Relaxed structures: Sc3InN4

In Sc3InN4, every In atom was replaced by Al or Ga. Each began in the structure of Sc3InN4, and the atoms and the lattice relaxed within its symmetry.

Sc3GaN4 (C2/m), held on the lattice of Sc3InN4, relaxed in PBEsol:
{"group": "C2/m", "cell": {"a": 10.551, "b": 3.202, "c": 5.525, "beta": 99.73}, "sites": [["Ga", "2b", 0, 0.5, 0], ["N", "4i", 0.1224, 0, 0.8793], ["N", "4i", 0.126, 0.5, 0.3777], ["Sc", "2c", 0, 0, 0.5], ["Sc", "4i", 0.2491, 0, 0.2482]]}
